Relaxed structures: CuSn2S4

One point defect at a time was put into CuSn2S4: S vacancy; S-on-Cu antisite. The perfect cell has 28 atoms. Its lattice was held, and the atoms relaxed.

CuSn2S4 (Fd-3m), relaxed in r2SCAN (VASP):
{"group": "Fd-3m", "origin": 2, "cell": {"a": 10.591}, "sites": [["Cu", "8b", 0.125, 0.125, 0.625], ["S", "32e", 0.0004, 0.0004, 0.2496], ["Sn", "16c", 0, 0, 0]]}

CuSn2S4 (Fd-3m), relaxed in PBEsol (VASP):
{"group": "Fd-3m", "origin": 2, "cell": {"a": 10.524}, "sites": [["Cu", "8a", 0.125, 0.125, 0.125], ["S", "32e", 0.0004, 0.0004, 0.2496], ["Sn", "16d", 0, 0, 0.5]]}

A neutral S vacancy in CuSn2S4 (Fd-3m), 28-atom cell, relaxed in r2SCAN (VASP) (doubtful: the result may have an error that comes from the set-up or the analysis):
27
Lattice="-5.2954 0 5.2954 -5.2954 0 -5.2954 0 -10.5907 0" pbc="T T T"
Cu -5.292 -5.424 -5.292
Sn -3.952 -9.229 -3.952
S -6.514 -9.102 -3.874
S -3.88 -6.605 -3.88
S -6.639 -4.088 -3.909
S -3.809 -1.19 -3.809
Cu -2.902 -2.998 -2.902
Cu -7.845 -7.767 -2.55
S -6.763 -1.38 -1.467
Sn -1.281 -9.53 -1.281
S -4.062 -9.169 -1.341
S -1.338 -6.752 -1.338
Sn -3.921 -6.656 -1.268
S -9.205 -4.088 -1.344
S -3.992 -4.036 -1.265
Sn -6.644 -3.921 -1.349
S -9.17 -9.102 -1.219
S -6.526 -6.486 -1.23
Cu -5.444 -0.043 -0.149
Sn -1.298 -1.229 1.136
S -6.636 -9.169 1.233
S -4.082 -1.358 1.213
S -3.96 -6.533 1.336
S -6.56 -4.036 1.304
Sn -6.563 -6.656 1.375
Sn -3.912 -3.872 1.383
Sn -4.159 -1.229 3.997

A neutral S vacancy in CuSn2S4 (Fd-3m), 28-atom cell, relaxed in PBEsol (VASP) (doubtful: the result may have an error that comes from the set-up or the analysis):
27
Lattice="-5.2618 0 5.2618 -5.2618 0 -5.2618 0 -10.5237 0" pbc="T T T"
Cu -5.238 -5.37 -5.238
Sn -3.926 -9.178 -3.926
S -3.86 -6.566 -3.86
S -6.562 -4.038 -3.894
S -6.493 -9.046 -3.838
S -3.827 -1.221 -3.827
Cu -2.926 -3.006 -2.926
Cu -7.796 -7.72 -2.535
S -6.735 -1.34 -1.473
Sn -1.258 -9.433 -1.258
S -4.027 -9.153 -1.32
S -1.301 -6.699 -1.301
S -9.156 -4.038 -1.3
S -3.956 -4 -1.264
Sn -6.587 -3.88 -1.325
S -9.1 -9.046 -1.231
Sn -3.889 -6.618 -1.249
S -6.489 -6.455 -1.227
Cu -5.419 -0.046 -0.158
Sn -1.312 -1.224 1.103
S -6.581 -9.153 1.235
S -4.064 -1.315 1.198
S -6.526 -4 1.306
Sn -6.511 -6.618 1.373
S -3.911 -6.512 1.351
Sn -3.879 -3.852 1.382
Sn -4.158 -1.224 3.95

A neutral S-on-Cu antisite in CuSn2S4 (Fd-3m), 28-atom cell, relaxed in r2SCAN (VASP):
28
Lattice="-5.2954 0 5.2954 -5.2954 0 -5.2954 0 -10.5907 0" pbc="T T T"
Sn -4.209 -9.053 -4.179
S -4.088 -1.072 -4.058
S -3.957 -6.551 -3.927
Sn -6.681 -1.283 -3.857
S -6.569 -3.972 -3.794
S -2.665 -1.419 -2.634
Cu -7.86 -7.989 -2.534
Sn -1.607 -9.718 -1.576
S -4.204 -9.159 -1.492
Sn -9.183 -1.283 -1.355
S -1.351 -6.684 -1.32
S -4.009 -4.122 -1.276
S -6.591 -1.421 -1.265
Sn -3.915 -6.658 -1.249
S -6.572 -6.644 -1.246
Sn -6.564 -4.107 -1.239
S -9.12 -3.972 -1.244
S -0.968 -1.905 -0.938
Cu -5.353 -10.492 -0.027
Cu -0.022 -5.236 0.008
S -6.818 -9.159 1.122
S -1.437 -9.314 1.327
S -6.601 -4.122 1.316
S -3.982 -1.3 1.344
Sn -6.574 -6.658 1.411
S -3.972 -6.735 1.353
Sn -3.952 -4.069 1.373
S -3.999 -9.314 3.889

A neutral S-on-Cu antisite in CuSn2S4 (Fd-3m), 28-atom cell, relaxed in PBEsol (VASP):
28
Lattice="-5.2618 0 5.2618 -5.2618 0 -5.2618 0 -10.5237 0" pbc="T T T"
S -4.141 -1.236 -4.111
Sn -4.039 -9.117 -4.009
S -3.948 -6.538 -3.918
S -6.601 -3.98 -3.893
S -2.75 -1.635 -2.72
Cu -7.886 -7.883 -2.594
S -3.953 -9.249 -1.347
Sn -1.317 -9.239 -1.287
S -6.564 -6.675 -1.272
Sn -3.949 -6.632 -1.278
S -1.328 -6.596 -1.298
Sn -6.543 -4.059 -1.251
S -3.941 -4.093 -1.279
S -9.185 -3.98 -1.309
S -6.516 -1.386 -1.224
S -1.119 -1.318 -1.089
Cu -5.272 -10.454 0.02
Cu -0.027 -5.223 0.003
S -6.639 -9.249 1.339
S -3.961 -6.69 1.331
Sn -6.57 -6.632 1.343
Sn -3.973 -4.083 1.319
S -4.029 -1.391 1.263
S -1.39 -9.2 1.353
S -6.571 -4.093 1.351
Sn -1.443 -1.305 1.431
Sn -3.861 -1.305 3.85
S -3.939 -9.2 3.902
